Relaxed structures: Sn2Si3Ge5

The amount of C in Sn2Si3Ge5 was varied, by putting it in place of one Ge atom (site 2 of 3) in cells of 30, 20 and 10 atoms. In each cell the atoms and the lattice relaxed.

Sn2Si3Ge5 (C2), relaxed in r2SCAN (VASP):
{"group": "C2", "cell": {"a": 12.846, "b": 5.77, "c": 9.087, "beta": 134.74}, "sites": [["Ge", "2a", 0, 0.0065, 0], ["Ge", "4c", 0.0813, 0.5508, 0.7764], ["Ge", "4c", 0.1926, 0.0701, 0.5807], ["Si", "2b", 0, 0.3025, 0.5], ["Si", "4c", 0.1054, 0.8, 0.3093], ["Sn", "4c", 0.1994, 0.2995, 0.1042]]}

C substituting for Ge (site 2 of 3) in Sn2Si3Ge5 (C2), 6.67% C, relaxed in r2SCAN (VASP):
30
Lattice="-6.3314 0 -6.3153 6.3811 0 -6.3648 6.3563 -8.5395 -0.0247" pbc="T T T"
Ge 2.418 -3.212 -11.285
Si 7.082 -7.411 -10.751
Ge 5.235 -6.087 -9.92
Si 3.215 -7.384 -9.522
Si 3.215 -1.772 -9.522
Ge 1.196 -6.087 -9.125
Ge 1.299 -0.378 -8.948
Si -0.571 -1.742 -8.358
Si 5.891 -4.741 -7.983
Ge 4.013 -3.212 -7.76
Ge -2.348 -0.245 -7.76
Sn 1.868 -4.533 -7.093
Sn -4.39 -1.657 -6.954
Sn 8.041 -7.214 -6.946
C 6.381 -5.71 -6.365
Ge 6.381 -0.042 -6.365
Ge 0.025 -2.865 -6.34
Sn 4.721 -7.214 -5.784
Sn 4.44 -1.657 -5.726
Sn -1.819 -4.533 -5.587
Ge 2.532 -5.966 -4.993
Ge 2.398 -0.245 -4.92
Si 6.872 -4.741 -4.746
Si 0.62 -1.742 -4.322
Ge 5.134 -3.295 -3.804
Ge -1.249 -0.378 -3.732
Si 3.191 -4.55 -3.182
Ge 1.247 -3.295 -2.561
Si 5.681 -7.411 -1.978
Ge 3.849 -5.966 -1.372

C substituting for Ge (site 2 of 3) in Sn2Si3Ge5 (C2), 6.67% C, relaxed in PBEsol (VASP):
30
Lattice="-6.3209 0 -6.3014 6.3685 0 -6.3488 6.3447 -8.5223 -0.0237" pbc="T T T"
Ge 2.404 -3.211 -11.254
Si 7.074 -7.396 -10.723
Ge 5.23 -6.076 -9.89
Si 3.208 -7.36 -9.499
Si 3.208 -1.772 -9.499
Ge 1.186 -6.076 -9.109
Ge 1.301 -0.378 -8.923
Si -0.57 -1.739 -8.349
Si 5.882 -4.739 -7.958
Ge 4.012 -3.211 -7.745
Ge -2.34 -0.242 -7.744
Sn 1.857 -4.519 -7.084
Sn 8.015 -7.195 -6.925
Sn -4.381 -1.652 -6.937
C 6.369 -5.705 -6.349
Ge 0.024 -2.845 -6.325
Ge 6.369 -0.04 -6.349
Sn 4.722 -7.195 -5.772
Sn 4.428 -1.652 -5.713
Sn -1.81 -4.519 -5.566
Ge 2.531 -5.951 -4.987
Ge 2.388 -0.242 -4.906
Si 6.855 -4.739 -4.74
Si 0.618 -1.739 -4.302
Ge 5.127 -3.294 -3.798
Ge -1.253 -0.378 -3.727
Si 3.184 -4.539 -3.174
Ge 1.241 -3.294 -2.551
Si 5.663 -7.396 -1.974
Ge 3.838 -5.951 -1.361

C substituting for Ge (site 2 of 3) in Sn2Si3Ge5 (C2), 10% C, relaxed in r2SCAN (VASP):
20
Lattice="6.3224 -2.8288 -0.0249 -0.0278 2.8229 6.2762 -6.3225 -8.4869 0.0357" pbc="T T T"
Ge 0.011 -0.029 0.004
Sn -1.702 -7.116 0.588
Sn 4.483 -4.515 0.698
Ge -3.913 -5.872 1.384
Ge 2.362 -3.212 1.379
Si 0.486 -4.717 1.608
Si -5.678 -7.392 2.018
Ge -1.251 -8.859 2.582
Ge -1.172 -3.288 2.676
Si 3.161 -1.79 3.132
Si -3.195 -4.465 3.155
Ge 1.149 -5.992 3.556
Ge 1.228 -0.479 3.753
Si -0.649 -7.348 4.332
Si -0.543 -1.929 4.641
Ge -2.417 -5.866 4.891
Ge 3.896 -3.217 4.932
Sn 1.601 -4.335 5.621
Sn 1.903 1.179 5.651
C -0.041 -2.855 6.267

C substituting for Ge (site 2 of 3) in Sn2Si3Ge5 (C2), 10% C, relaxed in PBEsol (VASP):
20
Lattice="6.3118 -2.8273 -0.0186 -0.0239 2.816 6.258 -6.3095 -8.4768 0.0364" pbc="T T T"
Ge 0.01 -0.018 0.004
Sn -1.688 -7.098 0.592
Sn 4.484 -4.514 0.706
Ge -3.905 -5.861 1.377
Ge 2.355 -3.215 1.382
Si 0.485 -4.72 1.598
Si -5.658 -7.386 2.023
Ge -1.248 -8.855 2.573
Ge -1.156 -3.29 2.674
Si -3.188 -4.453 3.146
Si 3.16 -1.797 3.131
Ge 1.145 -5.982 3.546
Ge 1.227 -0.487 3.747
Si -0.65 -7.344 4.32
Si -0.536 -1.939 4.633
Ge -2.409 -5.854 4.88
Ge 3.898 -3.227 4.925
Sn 1.592 -4.329 5.607
Sn 1.901 1.174 5.639
C -0.035 -2.859 6.25

C substituting for Ge (site 2 of 3) in Sn2Si3Ge5 (C2), 20% C, relaxed in r2SCAN (VASP):
10
Lattice="0 -5.5494 0 -6.2195 2.7747 0.0372 0.0374 2.7747 -6.1024" pbc="T T T"
Sn -1.616 1.348 -5.479
Ge -3.871 2.476 -4.786
Si -5.673 0.897 -4.465
Ge -1.123 -0.405 -3.559
Si -3.091 -1.679 -3.033
Ge -5.059 -0.405 -2.507
Si -0.509 0.897 -1.601
Ge -2.311 -3.073 -1.28
Sn -4.566 1.348 -0.586
C 0 -0.017 0

C substituting for Ge (site 2 of 3) in Sn2Si3Ge5 (C2), 20% C, relaxed in PBEsol (VASP):
10
Lattice="0 -5.5397 0 -6.2062 2.7698 0.0337 0.034 2.7698 -6.0848" pbc="T T T"
Sn -1.61 1.355 -5.461
Ge -3.873 2.472 -4.774
Si -5.664 0.888 -4.456
Ge -1.117 -0.405 -3.551
Si -3.086 -1.672 -3.026
Ge -5.055 -0.405 -2.5
Si -0.508 0.888 -1.595
Ge -2.299 -3.068 -1.277
Sn -4.562 1.355 -0.59
C 0 -0.022 0
